Relaxed structures: InAlPSb

One point defect at a time was put into InAlPSb: Al vacancy; In-on-Al antisite; Sb-on-Al antisite. The perfect cell has 36 atoms. Its lattice was held, and the atoms relaxed.

A neutral Al vacancy in InAlPSb (P3m1), 36-atom cell, spin-polarized, relaxed in PBEsol (VASP):
{"group": "R3m", "cell": {"a": 12.743, "c": 20.9}, "sites": [["Al", "3a", 0, 0, 0.4537], ["Al", "3a", 0, 0, 0.7847], ["Al", "18c", 0.0078, 0.3396, 0.7857], ["In", "9b", 0.2114, 0.1057, 0.2695], ["In", "9b", 0.2206, 0.1103, 0.9406], ["In", "9b", 0.2212, 0.4424, 0.27], ["P", "3a", 0, 0, 0.2182], ["P", "3a", 0, 0, 0.5665], ["P", "3a", 0, 0, 0.8976], ["P", "18c", 0.0019, 0.3334, 0.8993], ["Sb", "9b", 0.1857, 0.0928, 0.0762], ["Sb", "9b", 0.2217, 0.4434, 0.4053], ["Sb", "9b", 0.2219, 0.4438, 0.0721]]}

A neutral In-on-Al antisite in InAlPSb (P3m1), 36-atom cell, relaxed in PBEsol (VASP):
{"group": "R3m", "cell": {"a": 12.743, "c": 20.9}, "sites": [["Al", "3a", 0, 0, 0.4524], ["Al", "3a", 0, 0, 0.7855], ["Al", "18c", 0.0002, 0.3343, 0.1191], ["In", "3a", 0, 0, 0.1168], ["In", "9b", 0.2217, 0.4433, 0.6025], ["In", "9b", 0.2218, 0.4436, 0.9391], ["In", "9b", 0.2222, 0.4444, 0.2713], ["P", "3a", 0, 0, 0.2377], ["P", "3a", 0, 0, 0.5659], ["P", "3a", 0, 0, 0.899], ["P", "18c", 0.0002, 0.3326, 0.2322], ["Sb", "9b", 0.2171, 0.4342, 0.7363], ["Sb", "9b", 0.222, 0.444, 0.0733], ["Sb", "9b", 0.2221, 0.4443, 0.406]]}

A neutral Sb-on-Al antisite in InAlPSb (P3m1), 36-atom cell, relaxed in PBEsol (VASP):
{"group": "R3m", "cell": {"a": 12.743, "c": 20.9}, "sites": [["Al", "3a", 0, 0, 0.4521], ["Al", "3a", 0, 0, 0.7856], ["Al", "18c", 0.001, 0.3315, 0.4528], ["In", "9b", 0.2206, 0.4413, 0.939], ["In", "9b", 0.2212, 0.4423, 0.6008], ["In", "9b", 0.2216, 0.1108, 0.6052], ["P", "3a", 0, 0, 0.2436], ["P", "3a", 0, 0, 0.5658], ["P", "3a", 0, 0, 0.8993], ["P", "18c", 0.0007, 0.335, 0.8989], ["Sb", "3a", 0, 0, 0.1173], ["Sb", "9b", 0.2117, 0.4233, 0.7344], ["Sb", "9b", 0.2221, 0.4443, 0.4063], ["Sb", "9b", 0.2222, 0.4443, 0.0731]]}
